Relaxed structures: AlN

Films of AlN with (110) faces were cut to different thicknesses. Each has the bulk's composition, and bare surfaces. The in-plane lattice was held at the bulk's, and all atoms relaxed.

The (110) surface of AlN (F-43m), 6.2 Å film, relaxed in PBE (Quantum ESPRESSO):
8
Lattice="4.4065 0 0 0 3.1159 0 0 0 17.6669" pbc="T T F"
N 1.178 0 6.509
Al 2.049 1.558 6.711
Al 0.028 0 7.989
N 3.354 1.558 8.049
N 1.151 0 9.618
Al 2.232 1.558 9.678
Al 4.252 0 10.956
N 3.381 1.558 11.158

The (110) surface of AlN (F-43m), 7.8 Å film, relaxed in PBE (Quantum ESPRESSO):
10
Lattice="4.4065 0 0 0 3.1159 0 0 0 19.2226" pbc="T T F"
N 1.168 0 6.507
Al 2.04 1.558 6.696
Al 0.03 0 8.009
N 3.35 1.558 8.042
N 1.121 0 9.611
Al 2.228 1.558 9.611
Al 0.03 0 11.214
N 3.35 1.558 11.18
Al 2.04 1.558 12.527
N 1.168 0 12.716

The (110) surface of AlN (F-43m), 9.3 Å film, relaxed in PBE (Quantum ESPRESSO):
12
Lattice="4.4065 0 0 0 3.1159 0 0 0 20.7782" pbc="T T F"
N 1.164 0 6.506
Al 2.036 1.558 6.698
Al 0.022 0 8.002
N 3.344 1.558 8.043
N 1.122 0 9.605
Al 2.226 1.558 9.626
Al 0.023 0 11.152
N 3.326 1.558 11.173
N 1.141 0 12.736
Al 2.225 1.558 12.777
Al 4.239 0 14.081
N 3.367 1.558 14.272

The (110) surface of AlN (F-43m), 10.9 Å film, relaxed in PBE (Quantum ESPRESSO):
14
Lattice="4.4065 0 0 0 3.1159 0 0 0 22.3339" pbc="T T F"
N 1.16 0 6.505
Al 2.033 1.558 6.695
Al 0.019 0 8.002
N 3.341 1.558 8.041
N 1.117 0 9.605
Al 2.221 1.558 9.62
Al 0.024 0 11.167
N 3.328 1.558 11.167
N 1.117 0 12.728
Al 2.221 1.558 12.714
Al 0.019 0 14.332
N 3.341 1.558 14.293
Al 2.033 1.558 15.639
N 1.16 0 15.829
